Relaxed structures: Sc2SiTe

Biaxial strain was applied to Sc2SiTe in the (10-10) plane. Positive strain is tensile. Indices refer to the conventional cell of the ordered crystal (R-3m). On the cubic axes of the simpler crystal in which Si and Te aren't told apart, (10-10) is of the type {211}. The atoms and the rest of the lattice relaxed, so that the only stress is the imposed one.

Sc2SiTe (R-3m), relaxed in HSE03+SOC (our DFT code):
{"group": "R-3m", "cell": {"a": 3.984, "c": 20.086}, "sites": [["Sc", "6c", 0, 0, 0.2615], ["Si", "3a", 0, 0, 0], ["Te", "3b", 0, 0, 0.5]]}

Sc2SiTe (R-3m), relaxed in AM05 (SIESTA):
{"group": "R-3m", "cell": {"a": 3.932, "c": 19.99}, "sites": [["Sc", "6c", 0, 0, 0.261], ["Si", "3a", 0, 0, 0], ["Te", "3b", 0, 0, 0.5]]}

Sc2SiTe (R-3m), -1% biaxial strain in the (10-10) plane, relaxed in r2SCAN (our DFT code):
{"group": "C2/m", "cell": {"a": 6.968, "b": 3.953, "c": 7.027, "beta": 109.0}, "sites": [["Sc", "4i", 0.2391, 0.5, 0.2166], ["Si", "2a", 0, 0, 0], ["Te", "2d", 0, 0.5, 0.5]]}

Sc2SiTe (R-3m), -1% biaxial strain in the (10-10) plane, relaxed in PBEsol (our DFT code):
{"group": "C2/m", "cell": {"a": 6.869, "b": 3.891, "c": 6.929, "beta": 108.89}, "sites": [["Sc", "4i", 0.2399, 0.5, 0.2191], ["Si", "2a", 0, 0, 0], ["Te", "2d", 0, 0.5, 0.5]]}

Sc2SiTe (R-3m), -1% biaxial strain in the (10-10) plane, relaxed in HSE06 (our DFT code):
{"group": "C2/m", "cell": {"a": 6.952, "b": 3.944, "c": 7.008, "beta": 109.03}, "sites": [["Sc", "4i", 0.2388, 0.5, 0.2158], ["Si", "2a", 0, 0, 0], ["Te", "2d", 0, 0.5, 0.5]]}

Sc2SiTe (R-3m), -1% biaxial strain in the (10-10) plane, relaxed in HSE03+SOC (our DFT code):
{"group": "C2/m", "cell": {"a": 6.954, "b": 3.944, "c": 7.011, "beta": 109.01}, "sites": [["Sc", "4i", 0.2389, 0.5, 0.2159], ["Si", "2a", 0, 0, 0], ["Te", "2d", 0, 0.5, 0.5]]}

Sc2SiTe (R-3m), -1% biaxial strain in the (10-10) plane, relaxed in AM05 (SIESTA):
{"group": "C2/m", "cell": {"a": 6.874, "b": 3.893, "c": 6.967, "beta": 108.77}, "sites": [["Sc", "4i", 0.2393, 0.5, 0.2173], ["Si", "2a", 0, 0, 0], ["Te", "2d", 0, 0.5, 0.5]]}

Sc2SiTe (R-3m), +1% biaxial strain in the (10-10) plane, relaxed in r2SCAN (our DFT code):
{"group": "C2/m", "cell": {"a": 6.864, "b": 4.032, "c": 7.164, "beta": 108.89}, "sites": [["Sc", "4i", 0.2382, 0.5, 0.2156], ["Si", "2a", 0, 0, 0], ["Te", "2d", 0, 0.5, 0.5]]}

Sc2SiTe (R-3m), +1% biaxial strain in the (10-10) plane, relaxed in PBEsol (our DFT code):
{"group": "C2/m", "cell": {"a": 6.747, "b": 3.97, "c": 7.071, "beta": 108.94}, "sites": [["Sc", "4i", 0.2391, 0.5, 0.2182], ["Si", "2a", 0, 0, 0], ["Te", "2d", 0, 0.5, 0.5]]}

Sc2SiTe (R-3m), +1% biaxial strain in the (10-10) plane, relaxed in HSE06 (our DFT code):
{"group": "C2/m", "cell": {"a": 6.849, "b": 4.023, "c": 7.143, "beta": 108.88}, "sites": [["Sc", "4i", 0.2378, 0.5, 0.2147], ["Si", "2a", 0, 0, 0], ["Te", "2d", 0, 0.5, 0.5]]}

Sc2SiTe (R-3m), +1% biaxial strain in the (10-10) plane, relaxed in HSE03+SOC (our DFT code):
{"group": "C2/m", "cell": {"a": 6.848, "b": 4.024, "c": 7.147, "beta": 108.89}, "sites": [["Sc", "4i", 0.2379, 0.5, 0.2148], ["Si", "2a", 0, 0, 0], ["Te", "2d", 0, 0.5, 0.5]]}

Sc2SiTe (R-3m), +1% biaxial strain in the (10-10) plane, relaxed in AM05 (SIESTA):
{"group": "C2/m", "cell": {"a": 6.75, "b": 3.972, "c": 7.11, "beta": 108.83}, "sites": [["Sc", "4i", 0.2384, 0.5, 0.2165], ["Si", "2a", 0, 0, 0], ["Te", "2d", 0, 0.5, 0.5]]}

Sc2SiTe (R-3m), +2% biaxial strain in the (10-10) plane, relaxed in r2SCAN (our DFT code):
{"group": "C2/m", "cell": {"a": 6.815, "b": 4.072, "c": 7.231, "beta": 108.81}, "sites": [["Sc", "4i", 0.2376, 0.5, 0.2151], ["Si", "2a", 0, 0, 0], ["Te", "2d", 0, 0.5, 0.5]]}

Sc2SiTe (R-3m), +2% biaxial strain in the (10-10) plane, relaxed in PBEsol (our DFT code):
{"group": "C2/m", "cell": {"a": 6.684, "b": 4.009, "c": 7.141, "beta": 108.96}, "sites": [["Sc", "4i", 0.2385, 0.5, 0.2178], ["Si", "2a", 0, 0, 0], ["Te", "2d", 0, 0.5, 0.5]]}

Sc2SiTe (R-3m), +2% biaxial strain in the (10-10) plane, relaxed in HSE06 (our DFT code):
{"group": "C2/m", "cell": {"a": 6.8, "b": 4.063, "c": 7.209, "beta": 108.78}, "sites": [["Sc", "4i", 0.2372, 0.5, 0.2142], ["Si", "2a", 0, 0, 0], ["Te", "2d", 0, 0.5, 0.5]]}

Sc2SiTe (R-3m), +2% biaxial strain in the (10-10) plane, relaxed in HSE03+SOC (our DFT code):
{"group": "C2/m", "cell": {"a": 6.798, "b": 4.064, "c": 7.214, "beta": 108.79}, "sites": [["Sc", "4i", 0.2372, 0.5, 0.2143], ["Si", "2a", 0, 0, 0], ["Te", "2d", 0, 0.5, 0.5]]}

Sc2SiTe (R-3m), +2% biaxial strain in the (10-10) plane, relaxed in AM05 (SIESTA):
{"group": "C2/m", "cell": {"a": 6.686, "b": 4.011, "c": 7.18, "beta": 108.82}, "sites": [["Sc", "4i", 0.2377, 0.5, 0.2161], ["Si", "2a", 0, 0, 0], ["Te", "2d", 0, 0.5, 0.5]]}

Sc2SiTe (R-3m), +2% biaxial strain in the (10-10) plane, other dimensions held, relaxed in r2SCAN (our DFT code):
{"group": "C2/m", "cell": {"a": 6.915, "b": 4.072, "c": 7.223, "beta": 108.61}, "sites": [["Sc", "4i", 0.2374, 0.5, 0.2145], ["Si", "2a", 0, 0, 0], ["Te", "2d", 0, 0.5, 0.5]]}

Sc2SiTe (R-3m), +2% biaxial strain in the (10-10) plane, other dimensions held, relaxed in PBEsol (our DFT code):
{"group": "C2/m", "cell": {"a": 6.808, "b": 4.009, "c": 7.125, "beta": 108.57}, "sites": [["Sc", "4i", 0.2382, 0.5, 0.2171], ["Si", "2a", 0, 0, 0], ["Te", "2d", 0, 0.5, 0.5]]}

Sc2SiTe (R-3m), +2% biaxial strain in the (10-10) plane, other dimensions held, relaxed in HSE06 (our DFT code):
{"group": "C2/m", "cell": {"a": 6.9, "b": 4.063, "c": 7.203, "beta": 108.62}, "sites": [["Sc", "4i", 0.237, 0.5, 0.2136], ["Si", "2a", 0, 0, 0], ["Te", "2d", 0, 0.5, 0.5]]}

Sc2SiTe (R-3m), +2% biaxial strain in the (10-10) plane, other dimensions held, relaxed in HSE03+SOC (our DFT code):
{"group": "C2/m", "cell": {"a": 6.9, "b": 4.064, "c": 7.206, "beta": 108.61}, "sites": [["Sc", "4i", 0.2371, 0.5, 0.2137], ["Si", "2a", 0, 0, 0], ["Te", "2d", 0, 0.5, 0.5]]}

Sc2SiTe (R-3m), +2% biaxial strain in the (10-10) plane, other dimensions held, relaxed in AM05 (SIESTA):
{"group": "C2/m", "cell": {"a": 6.811, "b": 4.011, "c": 7.165, "beta": 108.47}, "sites": [["Sc", "4i", 0.2376, 0.5, 0.2154], ["Si", "2a", 0, 0, 0], ["Te", "2d", 0, 0.5, 0.5]]}
